Relaxed structures: In5AsSb4

Films of In5AsSb4 with (010) faces were cut to different thicknesses. Each has the bulk's composition, and bare surfaces. Indices refer to the conventional cell of the ordered crystal (Cm). On the cubic axes of the simpler crystal in which As and Sb aren't told apart, (010) is of the type {110}. The in-plane lattice was held at the bulk's, and all atoms relaxed.

The (010) surface of In5AsSb4 (Cm), 4.6 Å film, relaxed in r2SCAN:
20
Lattice="13.681 -0.0068 0 -3.0142 10.7814 0 0 0 15.2828" pbc="T T F"
Sb -0.248 4.896 6.086
Sb 1.328 9.26 6.092
Sb 11.884 0.563 6.158
Sb 5.916 2.836 6.158
As 7.399 7.092 6.459
In 3.999 1.048 7.224
In 11.591 3.129 7.303
In -0.515 7.457 7.254
In 5.638 5.371 7.386
In 7.096 9.525 7.412
In 1.763 4.138 7.871
In -2.709 10.765 7.897
In 7.833 2.063 8.029
In 3.243 8.523 7.98
In 9.333 6.435 8.058
As 2.066 1.705 8.824
Sb 3.536 5.957 9.124
Sb 11.249 8.223 9.125
Sb 9.675 3.866 9.191
Sb 5.085 10.283 9.196

The (010) surface of In5AsSb4 (Cm), 4.6 Å film, relaxed in PBEsol:
20
Lattice="13.5903 0.0013 0 -2.9878 10.7224 0 0 0 15.2828" pbc="T T F"
Sb -0.242 4.869 6.092
Sb 1.314 9.217 6.09
Sb 11.81 0.572 6.157
Sb 5.869 2.821 6.152
As 7.354 7.059 6.424
In 3.972 1.045 7.244
In 11.519 3.119 7.318
In -0.505 7.415 7.269
In 5.608 5.346 7.383
In 7.061 9.477 7.408
In 1.76 4.115 7.874
In -2.681 10.706 7.899
In 7.785 2.054 8.014
In 9.273 6.407 8.039
In 3.23 8.479 7.965
As 2.052 1.697 8.859
Sb 3.521 5.933 9.126
Sb 11.17 8.183 9.131
Sb 9.603 3.856 9.192
Sb 5.059 10.231 9.191

The (010) surface of In5AsSb4 (Cm), 6.8 Å film, relaxed in r2SCAN:
30
Lattice="13.681 -0.0068 0 -3.0142 10.7814 0 0 0 17.5656" pbc="T T F"
Sb 12.256 0.451 6.199
Sb 6.07 2.722 6.201
Sb 0.118 4.771 6.189
Sb 1.527 9.24 6.185
As 7.649 6.991 6.374
In 11.641 3.105 6.904
In 5.634 5.41 6.94
In -0.499 7.425 6.901
In 7.134 9.5 6.948
In 3.892 1.091 6.971
In 13.505 0.147 8.783
As 2.05 1.707 8.783
In 7.268 2.257 8.783
Sb 9.649 3.856 8.783
In 1.285 4.3 8.783
Sb 3.577 6.039 8.783
In 8.778 6.598 8.783
Sb 11.2 8.15 8.783
In 2.678 8.77 8.783
Sb 5.11 10.289 8.783
In 3.892 1.091 10.594
In 5.634 5.41 10.625
In 7.134 9.5 10.618
In 11.641 3.105 10.661
In -0.499 7.425 10.664
As 7.649 6.991 11.192
Sb 12.256 0.451 11.367
Sb 6.07 2.722 11.365
Sb 0.118 4.771 11.376
Sb 1.527 9.24 11.381

The (010) surface of In5AsSb4 (Cm), 6.8 Å film, relaxed in PBEsol:
30
Lattice="13.5903 0.0013 0 -2.9878 10.7224 0 0 0 17.5656" pbc="T T F"
Sb 12.18 0.455 6.207
Sb 6.041 2.705 6.207
Sb 0.13 4.745 6.197
Sb 1.531 9.19 6.189
As 7.613 6.954 6.368
In 11.574 3.096 6.932
In -0.484 7.384 6.929
In 3.877 1.085 6.993
In 5.606 5.38 6.965
In 7.098 9.452 6.973
In 13.398 0.165 8.783
As 2.028 1.703 8.783
In 7.201 2.252 8.783
Sb 9.574 3.845 8.783
In 1.263 4.283 8.783
Sb 3.545 6.014 8.783
In 8.701 6.575 8.783
Sb 11.116 8.12 8.783
In 2.641 8.731 8.783
Sb 5.069 10.237 8.783
In 3.877 1.085 10.572
In 11.574 3.096 10.633
In 5.606 5.38 10.6
In -0.484 7.384 10.637
In 7.098 9.452 10.593
As 7.613 6.954 11.198
Sb 12.18 0.455 11.359
Sb 6.041 2.705 11.359
Sb 0.13 4.745 11.369
Sb 1.531 9.19 11.377

The (010) surface of In5AsSb4 (Cm), 9.1 Å film, relaxed in r2SCAN:
40
Lattice="13.681 -0.0068 0 -3.0142 10.7814 0 0 0 19.8483" pbc="T T F"
Sb 12.249 0.473 6.135
Sb 6.044 2.716 6.127
Sb 1.482 9.24 6.148
Sb 0.116 4.788 6.157
As 7.661 6.982 6.371
In 11.709 3.098 7.016
In -0.457 7.404 7.048
In 7.222 9.481 7.048
In 3.972 1.063 7.123
In 5.708 5.363 7.058
In 13.626 0.13 8.608
In 7.429 2.192 8.559
In 1.406 4.257 8.644
In 2.837 8.684 8.584
In 8.879 6.573 8.692
Sb 5.201 10.247 8.835
As 2.125 1.682 8.894
Sb 9.718 3.849 8.853
Sb 3.676 5.982 8.884
Sb 11.255 8.145 8.903
Sb 5.921 2.758 10.945
Sb 12.023 0.588 10.964
Sb -0.133 4.86 11.013
As 7.459 7.069 10.955
Sb 1.37 9.243 10.996
In 3.546 1.186 11.156
In 5.278 5.524 11.24
In 6.739 9.644 11.205
In 11.185 3.29 11.264
In -0.919 7.586 11.289
In 9.306 6.45 12.725
In 7.891 2.01 12.8
In 1.888 4.093 12.801
In 3.362 8.492 12.833
In -2.64 10.757 12.79
As 2.327 1.594 13.477
Sb 9.83 3.846 13.701
Sb 3.901 5.867 13.713
Sb 11.377 8.103 13.721
Sb 5.45 10.176 13.691

The (010) surface of In5AsSb4 (Cm), 9.1 Å film, relaxed in PBEsol:
40
Lattice="13.5903 0.0013 0 -2.9878 10.7224 0 0 0 19.8483" pbc="T T F"
Sb 12.168 0.478 6.146
Sb 6.007 2.701 6.134
Sb 0.122 4.765 6.169
Sb 1.476 9.194 6.151
As 7.618 6.945 6.366
In 11.645 3.087 7.056
In 5.679 5.331 7.09
In -0.441 7.364 7.085
In 7.186 9.432 7.08
In 3.958 1.057 7.156
In 13.532 0.141 8.608
In 7.377 2.185 8.557
In 1.395 4.238 8.647
In 2.816 8.64 8.578
In 8.818 6.546 8.688
As 2.109 1.677 8.911
Sb 9.651 3.836 8.874
Sb 3.65 5.954 8.902
Sb 11.179 8.112 8.923
Sb 5.165 10.196 8.85
Sb 11.939 0.594 10.946
Sb 5.878 2.75 10.925
As 7.41 7.039 10.938
Sb -0.136 4.834 10.998
Sb 1.362 9.196 10.975
In 3.517 1.184 11.16
In 5.243 5.501 11.24
In 6.696 9.6 11.201
In 11.105 3.279 11.27
In -0.912 7.546 11.291
In 9.259 6.419 12.692
In 7.848 2.003 12.763
In 1.885 4.07 12.769
In 3.356 8.447 12.792
In -2.61 10.692 12.759
As 2.316 1.583 13.482
Sb 9.765 3.833 13.697
Sb 3.879 5.839 13.702
Sb 11.308 8.063 13.714
Sb 5.424 10.127 13.679
